Orthorhombic CrMoPt2Pd2 from first principles

CrMoPt2Pd2 was derived from MoPtPd (Imm2) by making a 2 + 2 superlattice of Mo and W (001) planes (on the ordered crystal's own axes), then replacing W by Cr.

How was it computed?
Structure relaxed by PBEsol in the program VASP. Also run on that structure: MS1 (VASP). Relaxed separately: the machine-learned potential MACE-MPA-0.

Computing times, on virtual CPUs of a shared Intel Xeon server
Method | k-points | One run
PBEsol (VASP) | 11×8×2 | not given
MS1 (VASP) | 11×8×2 | not given
r2SCAN (GPAW) | 11×8×2 | 14 min on 8 CPUs
MACE-MPA-0 | n/a | under 1 s on 1 CPU
One run is the wall time to compute the 12-atom cell from scratch, at fixed geometry with those k-points, plus any analysis of its bands, orbitals and charges, which differs between methods.

The properties listed below are for a state with no moment on Cr. MS1 is a meta-GGA “made simple”, with one fitted parameter. The density of states is a broadened average over interpolated bands, and can be 20% or more from the value at the Fermi level itself.

Where are the atoms?
{"space_group": "Pmm2 (No. 25)", "abc_angstrom": [2.708, 3.852, 16.264], "angles": [90, 90, 90], "sites": [["Cr", "1a", 0, 0, 0.002], ["Mo", "1a", 0, 0, 0.4974], ["Cr", "1d", 0.5, 0.5, 0.2467], ["Mo", "1d", 0.5, 0.5, 0.7528], ["Pd", "1d", 0.5, 0.5, 0.084], ["Pd", "1d", 0.5, 0.5, 0.5821], ["Pd", "1a", 0, 0, 0.3286], ["Pd", "1a", 0, 0, 0.8372], ["Pt", "1a", 0, 0, 0.1686], ["Pt", "1a", 0, 0, 0.6701], ["Pt", "1d", 0.5, 0.5, 0.415], ["Pt", "1d", 0.5, 0.5, 0.9237]]}

What does the calculation predict?
Property | Method and value
Formation energy (eV/atom) | PBEsol gives −0.186, MACE-MPA-0 gives −0.181
Volume per atom (Å³) | PBEsol gives 14.14, MACE-MPA-0 gives 15.14
Bulk modulus (GPa) | MACE-MPA-0 gives 201
Density of states within 0.4 eV of E_F (states/eV per atom) | PBEsol gives 0.83, MS1 gives 0.76

It has no band gap in PBEsol.

What is known of its stability?
At 0 K, MACE-MPA-0 finds no imaginary vibration in a supercell of 48 atoms.